TiZrC2 (I41/amd)

This crystal was modelled from HfZrC2 (I41/amd; itself made from HfC by substitution) by replacing Hf by Ti.

Method
Structure relaxed by PBEsol in a DFT program. Relaxed separately: the machine-learned potential PET-MAD-S 1.6 and r2SCAN.

Computing times, on virtual CPUs of a shared Intel Xeon (Granite Rapids) server
Method | k-points | One run
PBEsol | 11×11×11 | 63 s on 1 CPU
r2SCAN | 11×11×11 | 2.8 min on 1 CPU
PET-MAD-S 1.6 | n/a | under 1 s on 1 CPU
One run is the wall time to compute the 8-atom cell from scratch, at fixed geometry with those k-points, plus any analysis of its bands, orbitals and charges, which differs between methods.

The formation energy's elemental references include diamond-cubic C. The resistivity is only the part that phonons cause in a perfect, ordered crystal, by the Boltzmann equation with harmonic phonons and no thermal expansion. In tests, half of 39 compounds measured 1.2 to 2 times PBEsol's, in part from their defects. A third measured more, carbides often several times as much, and a few somewhat less. The mean over directions is the inverse of the mean conductivity, and is near a polycrystal's value.

Structure
The crystal is tetragonal (I41/amd). Its primitive cell in extended XYZ format, in Å:
8
Lattice="-2.2534 2.2534 4.4828 2.2534 -2.2534 4.4828 2.2534 2.2534 -4.4828" pbc="T T T"
C 0 0 6.78
C 0 0 2.186
C 0 2.253 4.427
C 0 2.253 0.055
Zr 0 0 4.483
Zr 2.253 0 2.241
Ti 0 0 0
Ti 0 2.253 2.241

Properties
Formation energy (eV/atom): PBEsol gives −0.848, PET-MAD-S 1.6 gives −0.975, r2SCAN gives −0.968
Volume per atom (Å³): PBEsol gives 11.38, PET-MAD-S 1.6 gives 11.76, r2SCAN gives 11.68
Resistivity from phonons at 300 K (mean over directions), in μΩ cm: PBEsol gives 20.0
Bulk modulus (GPa): PBEsol gives 245, PET-MAD-S 1.6 gives 216, r2SCAN gives 240

It has no band gap in PBEsol, and the states at the Fermi level are mainly C p and Ti d.

Stability
At 0 K, PBEsol finds no imaginary vibration in a supercell of 216 atoms.